Bi2Sb2S3Te3 (R-3m)

The starting structure is that of Bi2Te3 (R-3m), with 1/2 of the Bi replaced by Sb and 1/2 of the Te replaced by S in one ordered arrangement.

How was it computed?
Structure relaxed by r2SCAN+D3(BJ) in our DFT code. Relaxed separately: rVV10 (our DFT code) and the machine-learned potential PET-MAD-S 1.6+D3(BJ).

Computing times, on virtual CPUs of a shared AMD EPYC server
Method | k-points | One run
r2SCAN+D3(BJ) (our DFT code) | 7×7×7 | 89 s on 1 CPU
r2SCAN+D3(BJ) (VASP) | 7×7×7 | not given
rVV10 (our DFT code) | 7×7×7 | 71 s on 1 CPU
OFR2 (VASP) | 7×7×7 | not given
r2SCAN+rVV10 (VASP) | 7×7×7 | not given
HSE06+D3(BJ) (our DFT code) | 4×4×4 | 62 s on 2 CPUs
PET-MAD-S 1.6+D3(BJ) | n/a | under 1 s on 1 CPU
One run is the wall time to compute the 10-atom cell from scratch, at fixed geometry with those k-points, plus any analysis of its bands, orbitals and charges, which differs between methods. Semilocal runs correct the energies, forces and stresses of HSE06+D3(BJ) (our DFT code) for a coarse k-mesh, and a single run's time leaves them out.

The formation energy's elemental references include the S8 molecule.

Where are the atoms?
The crystal is trigonal (R-3m). Its primitive cell in POSCAR format:
Bi2Sb2S3Te3
1.0
-3.5904 0 -2.0729
0 0 -4.1459
-1.1968 -19.6203 2.0729
S Sb Te Bi
3 2 3 2
Direct
0.387 0.2261 0.8391
0 0 0
0.613 0.7739 0.1609
0.2013 0.5974 0.3961
0.7987 0.4026 0.6039
0.1024 0.7952 0.6928
0.8976 0.2048 0.3072
0.5 0 0.5
0.3029 0.3943 0.0914
0.6971 0.6057 0.9086

What does the calculation predict?
Formation energy (eV/atom): r2SCAN+D3(BJ) gives −0.299, rVV10 gives −0.294, PET-MAD-S 1.6+D3(BJ) gives −0.324
Volume per atom (Å³): r2SCAN+D3(BJ) gives 29.21, rVV10 gives 30.21, PET-MAD-S 1.6+D3(BJ) gives 29.37
Bulk modulus (GPa): rVV10 gives 38, PET-MAD-S 1.6+D3(BJ) gives 35
Shear modulus (GPa): rVV10 gives 21, PET-MAD-S 1.6+D3(BJ) gives 20

It has no band gap in r2SCAN+D3(BJ).

What is known of its stability?
At 0 K, r2SCAN+D3(BJ) finds no imaginary vibration at the zone centre.